Relaxed structures: ZrAs

One point defect at a time was put into ZrAs: As vacancy (site 2 of 2); Zr vacancy; B interstitial. The perfect cell has 32 atoms. Its lattice was held, and the atoms relaxed.

ZrAs (P63/mmc), relaxed in r2SCAN:
{"group": "P6_3/mmc", "cell": {"a": 3.831, "c": 12.898}, "sites": [["As", "2a", 0, 0, 0], ["As", "2c", "1/3", "2/3", 0.25], ["Zr", "4f", "1/3", "2/3", 0.6168]]}

A neutral As vacancy (site 2 of 2) in ZrAs (P63/mmc), 32-atom cell, relaxed in r2SCAN:
{"group": "P-6m2", "cell": {"a": 7.661, "c": 12.898}, "sites": [["As", "1c", "1/3", "2/3", 0], ["As", "2g", 0, 0, 0.2465], ["As", "3j", 0.3349, 0.1674, 0], ["As", "3k", 0.1664, 0.3327, 0.5], ["As", "6n", 0.5011, 0.0023, 0.2529], ["Zr", "2h", "1/3", "2/3", 0.3668], ["Zr", "2i", "2/3", "1/3", 0.1342], ["Zr", "6n", 0.1679, 0.3357, 0.1326], ["Zr", "6n", 0.3185, 0.1593, 0.3657]]}

A neutral As vacancy (site 2 of 2) in ZrAs (P63/mmc), 32-atom cell, relaxed in PBEsol:
{"group": "P-6m2", "cell": {"a": 7.563, "c": 12.829}, "sites": [["As", "1e", "2/3", "1/3", 0], ["As", "2h", "1/3", "2/3", 0.2468], ["As", "3j", 0.166, 0.3321, 0], ["As", "3k", 0.0008, 0.5004, 0.5], ["As", "6n", 0.3312, 0.1656, 0.2526], ["Zr", "2g", 0, 0, 0.1345], ["Zr", "2i", "2/3", "1/3", 0.3665], ["Zr", "6n", 0.1733, 0.3465, 0.3656], ["Zr", "6n", 0.5013, 0.0026, 0.133]]}

A neutral Zr vacancy in ZrAs (P63/mmc), 32-atom cell, relaxed in r2SCAN:
{"group": "P3m1", "cell": {"a": 7.661, "c": 12.898}, "sites": [["As", "1a", 0, 0, 0.7501], ["As", "1b", "1/3", "2/3", 0.5022], ["As", "1b", "1/3", "2/3", 0.9993], ["As", "1c", "2/3", "1/3", 0.2495], ["As", "3d", 0.1666, 0.3333, 0.2492], ["As", "3d", 0.3221, 0.1611, 0.0057], ["As", "3d", 0.333, 0.1665, 0.498], ["As", "3d", 0.5006, 0.0011, 0.7507], ["Zr", "1a", 0, 0, 0.3759], ["Zr", "1c", "2/3", "1/3", 0.6184], ["Zr", "1c", "2/3", "1/3", 0.8828], ["Zr", "3d", 0.0073, 0.5037, 0.3805], ["Zr", "3d", 0.1654, 0.3309, 0.883], ["Zr", "3d", 0.1661, 0.3322, 0.6176], ["Zr", "3d", 0.5002, 0.0004, 0.1171]]}

A neutral Zr vacancy in ZrAs (P63/mmc), 32-atom cell, relaxed in PBEsol:
{"group": "P3m1", "cell": {"a": 7.563, "c": 12.829}, "sites": [["As", "1a", 0, 0, 0.7499], ["As", "1b", "1/3", "2/3", 0.5014], ["As", "1b", "1/3", "2/3", 0.9995], ["As", "1c", "2/3", "1/3", 0.2493], ["As", "3d", 0.1649, 0.3298, 0.2476], ["As", "3d", 0.3158, 0.1579, 0.0079], ["As", "3d", 0.3339, 0.167, 0.4976], ["As", "3d", 0.5012, 0.0025, 0.751], ["Zr", "1a", 0, 0, 0.3778], ["Zr", "1c", "2/3", "1/3", 0.6177], ["Zr", "1c", "2/3", "1/3", 0.8857], ["Zr", "3d", 0.007, 0.5035, 0.3801], ["Zr", "3d", 0.1658, 0.3315, 0.883], ["Zr", "3d", 0.166, 0.3321, 0.617], ["Zr", "3d", 0.5004, 0.0008, 0.1165]]}

A neutral B interstitial in ZrAs (P63/mmc), 32-atom cell, relaxed in r2SCAN:
{"group": "P-6m2", "cell": {"a": 7.661, "c": 12.898}, "sites": [["As", "1a", 0, 0, 0], ["As", "1d", "1/3", "2/3", 0.5], ["As", "2i", "2/3", "1/3", 0.2402], ["As", "3j", 0.0001, 0.5, 0], ["As", "3k", 0.3228, 0.1614, 0.5], ["As", "6n", 0.1684, 0.3369, 0.2507], ["B", "1f", "2/3", "1/3", 0.5], ["Zr", "2g", 0, 0, 0.3624], ["Zr", "2h", "1/3", "2/3", 0.13], ["Zr", "6n", 0.3306, 0.1653, 0.1317], ["Zr", "6n", 0.5077, 0.0153, 0.3679]]}

A neutral B interstitial in ZrAs (P63/mmc), 32-atom cell, relaxed in PBEsol:
{"group": "P3m1", "cell": {"a": 7.563, "c": 12.829}, "sites": [["As", "1a", 0, 0, 0.252], ["As", "1b", "1/3", "2/3", 0.752], ["As", "1c", "2/3", "1/3", 0.0111], ["As", "1c", "2/3", "1/3", 0.4929], ["As", "3d", 0.1687, 0.3374, 0.0014], ["As", "3d", 0.1687, 0.3375, 0.5027], ["As", "3d", 0.3217, 0.1609, 0.752], ["As", "3d", 0.5003, 0.0007, 0.252], ["B", "1c", "2/3", "1/3", 0.752], ["Zr", "1a", 0, 0, 0.6138], ["Zr", "1a", 0, 0, 0.8903], ["Zr", "1b", "1/3", "2/3", 0.1217], ["Zr", "1b", "1/3", "2/3", 0.3824], ["Zr", "3d", 0.3299, 0.1649, 0.3843], ["Zr", "3d", 0.33, 0.165, 0.1197], ["Zr", "3d", 0.5068, 0.0137, 0.8845], ["Zr", "3d", 0.5069, 0.0138, 0.6196]]}
